Relaxed structures: Ni4GeSi3

In Ni4GeSi3, one Si atom in 12 (site 1 of 3) was replaced by Co or As. All runs used one cell of 32 atoms, in which the atoms and the lattice relaxed.

Co substituting for Si (site 1 of 3) in Ni4GeSi3 (Pm), 1 in 12, spin-polarized, relaxed in PBE:
32
Lattice="-5.2976 0 5.7635 5.3352 0 5.7983 -5.3164 6.5454 -0.0174" pbc="T T T"
Ni -2.718 4.882 1.748
Ni -2.659 1.679 1.771
Si 1.017 0 2.413
Si -4.311 3.212 2.432
Ge -0.95 1.643 3.372
Ge -6.266 4.902 3.355
Ni -2.644 0 4.011
Ni -2.641 3.317 4.001
Ni 2.633 0 4.051
Ni -5.226 3.217 4.682
Ni 0.091 3.328 4.699
Ni 0.102 0 4.758
Si -3.594 1.625 5.315
Si 1.693 1.637 5.405
Si -3.624 4.908 5.387
Si -7.011 3.226 6.149
Si -1.632 0 6.244
Si -1.695 3.32 6.166
Si 3.64 0 6.318
Ni -0.104 1.792 6.771
Ni -5.42 4.754 6.753
Ni -5.284 1.69 6.868
Ni 0.033 4.855 6.886
Ni -2.699 1.664 7.528
Ni -2.64 4.866 7.552
Co 0.882 0 8.08
Si -4.292 3.333 8.213
Ge -6.19 5.013 9.049
Ge -0.873 1.532 9.066
Ni -2.622 3.228 9.782
Ni 0.087 0 10.62
Si -3.575 4.92 11.096

As substituting for Si (site 1 of 3) in Ni4GeSi3 (Pm), 1 in 12, relaxed in PBE:
32
Lattice="-5.2253 0 5.6882 5.2318 0 5.6943 -5.2285 6.8429 -0.0031" pbc="T T T"
Ni -2.652 1.75 1.704
Ni -2.671 5.138 1.734
Si 0.966 0 2.344
Si -4.264 3.432 2.334
Ge -0.943 1.717 3.341
Ge -6.171 5.126 3.338
Ge -0.984 5.107 3.364
Ni 2.609 0 3.943
Ni -2.63 3.398 3.942
Ni -2.599 0 3.989
Ni 0.08 0 4.652
Ni -5.146 3.41 4.655
Ni 0.083 3.432 4.658
Si -3.553 1.71 5.241
Si 1.673 1.721 5.201
Si -3.555 5.122 5.198
Si -6.884 3.434 6.149
Si -1.658 0 6.162
Si 3.566 0 6.159
Si -1.656 3.408 6.152
Ni -5.255 1.702 6.749
Ni -0.033 1.74 6.732
Ni -5.262 5.103 6.729
Ni -0.027 5.141 6.752
Ni -2.668 1.704 7.426
Ni -2.649 5.093 7.396
As 0.996 0 8.031
Si -4.261 3.411 8.025
Ge -0.981 1.736 9.055
Ni -2.627 3.445 9.634
Ni 0.068 0 10.361
Si -3.55 5.133 10.933
